Relaxed structures: TiNbNi2Si4

In TiNbNi2Si4, a fraction x of the Ti atoms was replaced by Zr. Every composition used one cell of 16 atoms with 2 of these sites, and the atoms and the lattice relaxed.

TiNbNi2Si4 (P4mm), relaxed in r2SCAN (VASP):
{"group": "P4mm", "cell": {"a": 3.562, "c": 8.509}, "sites": [["Nb", "1a", 0, 0, 0.4663], ["Ni", "2c", 0, 0.5, 0.7404], ["Si", "1a", 0, 0, 0.9098], ["Si", "1b", 0.5, 0.5, 0.5698], ["Si", "2c", 0, 0.5, 0.2311], ["Ti", "1b", 0.5, 0.5, 0.0007]]}

ZrTiNb2Ni4Si8 (I4mm), relaxed in PBEsol (VASP):
{"group": "I4mm", "cell": {"a": 5.061, "c": 17.203}, "sites": [["Nb", "4b", 0, 0.5, 0.2351], ["Ni", "8c", 0.2485, 0.2485, 0.3676], ["Si", "2a", 0, 0, 0.2822], ["Si", "2a", 0, 0, 0.7845], ["Si", "4b", 0, 0.5, 0.4505], ["Si", "8c", 0.2473, 0.2473, 0.6197], ["Ti", "2a", 0, 0, 0.5025], ["Zr", "2a", 0, 0, 0]]}

ZrNbNi2Si4 (P4mm), relaxed in PBEsol (VASP):
{"group": "P4mm", "cell": {"a": 3.595, "c": 8.782}, "sites": [["Nb", "1a", 0, 0, 0.4725], ["Ni", "2c", 0, 0.5, 0.731], ["Si", "1a", 0, 0, 0.8894], ["Si", "1b", 0.5, 0.5, 0.5667], ["Si", "2c", 0, 0.5, 0.2472], ["Zr", "1b", 0.5, 0.5, 0.0046]]}
